Crystal record: TiCo3Pd5 (Imm2)

TiCo3Pd5 was modelled from TiNi8 (I4/mmm) by replacing 37.5% of the Ni by Co in an ordered pattern, then replacing Ni by Pd.

How was it computed?
We optimised the atoms and lattice with plane-wave r2SCAN in VASP, keeping the symmetry. For comparison we relaxed it with PBEsol (VASP) and the machine-learned potential SevenNet-l3i5.

Computing times, on virtual CPUs of a shared Intel Xeon server
Method | k-points | One run
r2SCAN (VASP) | 9×9×9 | not given
PBEsol (VASP) | 9×9×9 | not given
SevenNet-l3i5 | n/a | under 1 s on 1 CPU
PBEsol+DMFT (w2dynamics) | 10×10×10 | 22 min on 16 CPUs
One run is the wall time to compute the 9-atom cell from scratch, at fixed geometry with those k-points, plus any analysis of its bands, orbitals and charges, which differs between methods. DMFT's k-points and times are for primitive cells, which can have fewer atoms, and one run covers its bands and all the iterations of its loop.

r2SCAN tends to overstate a metal's moments. The density of states is a broadened average over interpolated bands, and can be 20% or more from the value at the Fermi level itself. Bulk TiCo3Pd5 was computed with parallel spins. At its relaxed geometry under PBEsol, one antiparallel start ends about 50 meV per magnetic atom higher, and no other order was tried. That test may not hold for r2SCAN, which finds much larger moments.

Where are the atoms?
The crystal is orthorhombic, Imm2 (No. 44), with a = 3.780 Å, b = 8.085 Å, c = 8.148 Å. Its sites are Ti 2a (0, 0, 0.999); Co 4d (0, 0.341, 0.334), 2a (0, 0, 0.336); Pd 4d (0, 0.335, 0.666), 4d (0, 0.331, 0.994), 2a (0, 0, 0.676).

What does the calculation predict?
Property | r2SCAN | PBEsol | SevenNet-l3i5
Formation energy (eV/atom) | −0.211 | −0.165 | −0.197
Spin moment per atom (μB) | 0.66 | 0.58 | n/a
Volume per atom (Å³) | 13.83 | 13.26 | 14.01
Bulk modulus (GPa) | n/a | n/a | 185
Density of states at E_F (states/eV per atom) | 0.59 | 1.03 | n/a

It has no band gap in r2SCAN, and the states at the Fermi level are mainly Co d and Pd d. Dynamical mean-field theory (PBEsol+DMFT in w2dynamics; U = 7.3 eV and J = 0.88 eV on Co d; U = 5.1 eV and J = 0.7 eV on Pd d; U = 3.7 eV and J = 0.57 eV on Ti d) describes the paramagnet at 600 K. Such results depend on U and J. The paramagnet is a metal whose carriers scatter off the localised d electrons of Co, so no mass enhancement is given. It has unscreened d moments of up to 1.8 μB.

What is known of its stability?
At 0 K, SevenNet-l3i5 finds no imaginary vibration in a supercell of 72 atoms.